Computed properties of LiPbBr3 (P21/m)

LiPbBr3 was derived from LiSnBr3 (P21/m) by replacing Sn by Pb.

The geometry is from r2SCAN (our DFT code, 500 eV cutoff) under symmetry constraints. Values from the hybrid HSE06 (VASP), PBEsol (our DFT code) and the machine-learned potential SevenNet-0 follow a separate relaxation.

Computing times, on virtual CPUs of a shared AMD EPYC server
Method | k-points | One run
r2SCAN (our DFT code) | 3×6×3 | 48 s on 1 CPU
PBEsol (our DFT code) | 3×6×3 | 27 s on 1 CPU
r2SCAN+rVV10 (VASP) | 3×6×3 | not given
RS-DDH (our DFT code) | 2×3×1 | 41 s on 1 CPU
HSE06 (VASP) | 2×4×2 | not given
SevenNet-0 | n/a | under 1 s on 1 CPU
One run is the wall time to compute the 10-atom cell from scratch, at fixed geometry with those k-points, plus any analysis of its bands, orbitals and charges, which differs between methods. One run of RS-DDH (our DFT code) leaves out the run for its permittivity. Semilocal runs correct the energies, forces and stresses of HSE06 (VASP) for a coarse k-mesh, and a single run's time leaves them out.

Spin-orbit coupling is left out of the properties listed below, though the crystal holds Pb. The formation energy's elemental references include the Br2 molecule. The HSE06 k-mesh is coarse, which can put its gap about 0.05 eV off.

data_LiPbBr3
_symmetry_space_group_name_H-M 'P21/m'
_symmetry_Int_Tables_number 11
_cell_length_a 7.155
_cell_length_b 4.45
_cell_length_c 10.28
_cell_angle_alpha 90
_cell_angle_beta 90.6
_cell_angle_gamma 90
loop_
_atom_site_label
_atom_site_fract_x
_atom_site_fract_y
_atom_site_fract_z
Li1 0.1144 0.75 0.4038
Br1 0.0441 0.75 0.6509
Br2 0.5481 0.25 0.658
Br3 0.2536 0.25 0.0048
Pb1 0.5992 0.25 0.1751

Li has 4 Br at 2.50 to 2.59 Å; Pb has 6 Br at 3.01 to 3.10 Å.

Property | r2SCAN | HSE06 | PBEsol | SevenNet-0
Band gap (eV) | 3.43 | 3.97 | 2.88 | n/a
Formation energy (eV/atom) | −1.431 | −1.319 | −1.268 | −1.291
Volume per atom (Å³) | 32.73 | 33.96 | 31.70 | 36.20
Mean static permittivity | 11.3 | n/a | 10.8 | n/a
Bulk modulus (GPa) | n/a | n/a | 10 | 4
Harmonic-mean electron mass (m_e) | 0.604 | n/a | 0.542 | n/a

In r2SCAN the gap is indirect; the valence edge is mainly Br p; the conduction edge is mainly Pb p.

At 0 K, r2SCAN finds no imaginary vibration at the zone centre.